Relaxed structures: Sr2Rh4AgSb3

In Sr2Rh4AgSb3, one Rh atom in 16 (site 1 of 3) was replaced by Pd or Au. All runs used one cell of 40 atoms, in which the atoms and the lattice relaxed.

Sr2Rh4AgSb3 (P-4m2), relaxed in r2SCAN:
{"group": "P-4m2", "cell": {"a": 4.441, "c": 10.925}, "sites": [["Ag", "1c", 0.5, 0.5, 0.5], ["Rh", "1a", 0, 0, 0], ["Rh", "1b", 0.5, 0.5, 0], ["Rh", "2g", 0, 0.5, 0.6355], ["Sb", "1d", 0, 0, 0.5], ["Sb", "2g", 0, 0.5, 0.8699], ["Sr", "2g", 0, 0.5, 0.2573]]}

Sr2Rh4AgSb3 (P-4m2), relaxed in PBEsol:
{"group": "P-4m2", "cell": {"a": 4.372, "c": 10.988}, "sites": [["Ag", "1c", 0.5, 0.5, 0.5], ["Rh", "1a", 0, 0, 0], ["Rh", "1b", 0.5, 0.5, 0], ["Rh", "2g", 0, 0.5, 0.6369], ["Sb", "1d", 0, 0, 0.5], ["Sb", "2g", 0, 0.5, 0.8691], ["Sr", "2g", 0, 0.5, 0.2584]]}

Pd substituting for Rh (site 1 of 3) in Sr2Rh4AgSb3 (P-4m2), 1 in 16, relaxed in r2SCAN:
{"group": "I-4m2", "cell": {"a": 8.978, "c": 21.527}, "sites": [["Ag", "8h", 0.2498, 0.2502, 0.75], ["Pd", "2a", 0, 0, 0], ["Rh", "2b", 0, 0, 0.5], ["Rh", "4f", 0, 0.5, 0.0008], ["Rh", "8g", 0.2482, 0.2482, 0.5], ["Rh", "8i", 0, 0.25, 0.8166], ["Rh", "8i", 0, 0.2501, 0.3163], ["Sb", "2c", 0, 0.5, 0.25], ["Sb", "2d", 0, 0.5, 0.75], ["Sb", "4e", 0, 0, 0.2499], ["Sb", "8i", 0, 0.2487, 0.4351], ["Sb", "8i", 0, 0.2539, 0.9351], ["Sr", "8i", 0, 0.2496, 0.6283], ["Sr", "8i", 0, 0.2501, 0.1279]]}

Pd substituting for Rh (site 1 of 3) in Sr2Rh4AgSb3 (P-4m2), 1 in 16, relaxed in PBEsol:
{"group": "I-4m2", "cell": {"a": 8.788, "c": 21.855}, "sites": [["Ag", "8h", 0.25, 0.25, 0.25], ["Pd", "2a", 0, 0, 0], ["Rh", "2b", 0, 0, 0.5], ["Rh", "4f", 0, 0.5, 0.0006], ["Rh", "8g", 0.2493, 0.2493, 0.5], ["Rh", "8i", 0, 0.25, 0.8178], ["Rh", "8i", 0, 0.2503, 0.3178], ["Sb", "2c", 0, 0.5, 0.25], ["Sb", "2d", 0, 0.5, 0.75], ["Sb", "4e", 0, 0, 0.2501], ["Sb", "8i", 0, 0.2489, 0.4346], ["Sb", "8i", 0, 0.2539, 0.9341], ["Sr", "8i", 0, 0.2494, 0.6293], ["Sr", "8i", 0, 0.2501, 0.1288]]}

Au substituting for Rh (site 1 of 3) in Sr2Rh4AgSb3 (P-4m2), 1 in 16, relaxed in r2SCAN:
{"group": "I-4m2", "cell": {"a": 9.073, "c": 21.246}, "sites": [["Ag", "8h", 0.2498, 0.2502, 0.25], ["Au", "2a", 0, 0, 0], ["Rh", "2b", 0, 0, 0.5], ["Rh", "4f", 0, 0.5, 0.0018], ["Rh", "8g", 0.2456, 0.2456, 0.5], ["Rh", "8i", 0, 0.25, 0.3151], ["Rh", "8i", 0, 0.2504, 0.8148], ["Sb", "2c", 0, 0.5, 0.25], ["Sb", "2d", 0, 0.5, 0.75], ["Sb", "4e", 0, 0, 0.2495], ["Sb", "8i", 0, 0.2483, 0.4354], ["Sb", "8i", 0, 0.2585, 0.9346], ["Sr", "8i", 0, 0.2483, 0.6281], ["Sr", "8i", 0, 0.2495, 0.1271]]}

Au substituting for Rh (site 1 of 3) in Sr2Rh4AgSb3 (P-4m2), 1 in 16, relaxed in PBEsol:
{"group": "I-4m2", "cell": {"a": 8.824, "c": 21.8}, "sites": [["Ag", "8h", 0.2486, 0.2514, 0.25], ["Au", "2a", 0, 0, 0], ["Rh", "2b", 0, 0, 0.5], ["Rh", "4f", 0, 0.5, 0.001], ["Rh", "8g", 0.2498, 0.2498, 0.5], ["Rh", "8i", 0, 0.2499, 0.8159], ["Rh", "8i", 0, 0.2507, 0.318], ["Sb", "2c", 0, 0.5, 0.25], ["Sb", "2d", 0, 0.5, 0.75], ["Sb", "4e", 0, 0, 0.2505], ["Sb", "8i", 0, 0.2487, 0.4351], ["Sb", "8i", 0, 0.2595, 0.9321], ["Sr", "8i", 0, 0.2473, 0.6296], ["Sr", "8i", 0, 0.2498, 0.1285]]}
